BaAg2SeTe (P3m1)

BaAg2SeTe was modelled from SrAg2SeTe (P3m1) by replacing Sr by Ba.

How was it computed?
HSE06: hybrid DFT (VASP), gave the structure
r2SCAN: meta-GGA DFT (VASP), relaxed for itself
PET-OMAD-S: machine-learned potential, relaxed for itself

Computing times, on virtual CPUs of a shared Intel Xeon server
Method | k-points | One run
HSE06 (VASP) | 5×5×3 | not given
r2SCAN (VASP) | 7×7×4 | not given
r2SCAN+D3(BJ) (GPAW) | 7×7×4 | 3.3 min on 2 CPUs
TASK (GPAW) | 7×7×4 | 2.2 min on 2 CPUs
HSE03 (VASP) | 4×4×2 | not given
PET-OMAD-S | n/a | under 1 s on 1 CPU
One run is the wall time to compute the 5-atom cell from scratch, at fixed geometry with those k-points, plus any analysis of its bands, orbitals and charges, which differs between methods. Semilocal runs correct the energies, forces and stresses of HSE06 (VASP) for a coarse k-mesh, and a single run's time leaves them out.

Spin-orbit coupling is left out of the properties listed below, though the crystal holds Te.

What does the calculation predict?
Band gap (eV): HSE06 gives 1.35, r2SCAN gives 0.89
Formation energy (eV/atom): HSE06 gives −0.995, r2SCAN gives −0.963, PET-OMAD-S gives −0.775
Volume per atom (Å³): HSE06 gives 29.19, r2SCAN gives 29.08, PET-OMAD-S gives 27.70
Harmonic-mean electron mass (m_e): r2SCAN gives 0.158
Harmonic-mean hole mass (m_e): r2SCAN gives 0.30
Highest TO phonon at Γ (cm⁻¹): PET-OMAD-S gives 145

In HSE06 the gap is direct; the valence edge is mainly Te p and Ag d. Local-orbital LDA in the program GPAW disagrees on the band gap, giving 0.26 eV. LDA in the program Quantum ESPRESSO disagrees on the band gap, giving 0.27 eV.

What is known of its stability?
At 0 K, PBEsol in the program VASP finds it unstable against strain.

Where are the atoms?
{"space_group": "P3m1 (No. 156)", "abc_angstrom": [4.68, 4.68, 7.693], "angles": [90, 90, 120], "sites": [["Se", "1b", 0.3333, 0.6667, 0.8848], ["Ba", "1c", 0.6667, 0.3333, 0.6491], ["Ag", "1a", 0, 0, 0.9982], ["Ag", "1b", 0.3333, 0.6667, 0.2522], ["Te", "1a", 0, 0, 0.3695]]}